Relaxed structures: C

A uniaxial stress strained pure C along [1-100]. Positive strain is tensile. The atoms and the rest of the lattice relaxed, so that the only stress is the imposed one.

C (R-3m), relaxed in rev-vdW-DF2 (VASP):
{"group": "R-3m", "cell": {"a": 2.466, "c": 9.975}, "sites": [["C", "6c", 0, 0, 0.1666]]}

C (R-3m), relaxed in SCAN+rVV10 (VASP):
{"group": "R-3m", "cell": {"a": 2.453, "c": 10.055}, "sites": [["C", "6c", 0, 0, 0.1666]]}

C (R-3m), -1.2% uniaxial strain along [1-100], relaxed in rev-vdW-DF2 (VASP) (doubtful: the cells may differ in a second way, such as a distortion that only some of them made, so their differences needn't come from the stated change):
{"group": "C2/m", "cell": {"a": 4.22, "b": 2.471, "c": 3.671, "beta": 115.17}, "sites": [["C", "4i", 0.167, 0, 0.4999]]}

C (R-3m), -1.2% uniaxial strain along [1-100], relaxed in LDA (SIESTA) (doubtful: the cells may differ in a second way, such as a distortion that only some of them made, so their differences needn't come from the stated change):
{"group": "C2/m", "cell": {"a": 4.24, "b": 2.479, "c": 3.613, "beta": 118.57}, "sites": [["C", "4i", 0.167, 0, 0.4997]]}

C (R-3m), +1.2% uniaxial strain along [1-100], relaxed in rev-vdW-DF2 (VASP):
{"group": "C2/m", "cell": {"a": 4.322, "b": 2.461, "c": 3.619, "beta": 113.16}, "sites": [["C", "4i", 0.1663, 0, 0.4998]]}

C (R-3m), +1.2% uniaxial strain along [1-100], relaxed in LDA (GPAW):
{"group": "C2/m", "cell": {"a": 4.288, "b": 2.441, "c": 3.623, "beta": 113.08}, "sites": [["C", "4i", 0.1663, 0, 0.4999]]}

C (R-3m), +1.2% uniaxial strain along [1-100], relaxed in SCAN+rVV10 (VASP):
{"group": "C2/m", "cell": {"a": 4.299, "b": 2.448, "c": 3.656, "beta": 113.41}, "sites": [["C", "4i", 0.1663, 0, 0.4997]]}

C (R-3m), +1.2% uniaxial strain along [1-100], relaxed in r2SCAN+rVV10 (VASP):
{"group": "C2/m", "cell": {"a": 4.307, "b": 2.453, "c": 3.636, "beta": 113.09}, "sites": [["C", "4i", 0.1664, 0, 0.5]]}

C (R-3m), +2.4% uniaxial strain along [1-100], relaxed in rev-vdW-DF2 (VASP):
{"group": "C2/m", "cell": {"a": 4.373, "b": 2.456, "c": 3.625, "beta": 113.3}, "sites": [["C", "4i", 0.1661, 0, 0.4998]]}

C (R-3m), +2.4% uniaxial strain along [1-100], relaxed in LDA (GPAW):
{"group": "C2/m", "cell": {"a": 4.338, "b": 2.436, "c": 3.632, "beta": 113.33}, "sites": [["C", "4i", 0.166, 0, 0.4998]]}

C (R-3m), +2.4% uniaxial strain along [1-100], relaxed in SCAN+rVV10 (VASP):
{"group": "C2/m", "cell": {"a": 4.35, "b": 2.444, "c": 3.664, "beta": 113.54}, "sites": [["C", "4i", 0.1661, 0, 0.4997]]}

C (R-3m), +2.4% uniaxial strain along [1-100], relaxed in r2SCAN+rVV10 (VASP):
{"group": "C2/m", "cell": {"a": 4.358, "b": 2.448, "c": 3.646, "beta": 113.33}, "sites": [["C", "4i", 0.1661, 0, 0.4999]]}

C (R-3m), +2.4% uniaxial strain along [1-100], other dimensions held, relaxed in rev-vdW-DF2 (VASP):
{"group": "C2/m", "cell": {"a": 4.373, "b": 2.466, "c": 3.63, "beta": 113.67}, "sites": [["C", "4i", 0.1662, 0, 0.4998]]}

C (R-3m), +2.4% uniaxial strain along [1-100], other dimensions held, relaxed in LDA (GPAW):
{"group": "C2/m", "cell": {"a": 4.338, "b": 2.446, "c": 3.631, "beta": 113.47}, "sites": [["C", "4i", 0.1661, 0, 0.4998]]}

C (R-3m), +2.4% uniaxial strain along [1-100], other dimensions held, relaxed in SCAN+rVV10 (VASP):
{"group": "C2/m", "cell": {"a": 4.351, "b": 2.453, "c": 3.652, "beta": 113.4}, "sites": [["C", "4i", 0.1662, 0, 0.4997]]}

C (R-3m), +2.4% uniaxial strain along [1-100], other dimensions held, relaxed in r2SCAN+rVV10 (VASP):
{"group": "C2/m", "cell": {"a": 4.358, "b": 2.457, "c": 3.644, "beta": 113.5}, "sites": [["C", "4i", 0.1662, 0, 0.4999]]}
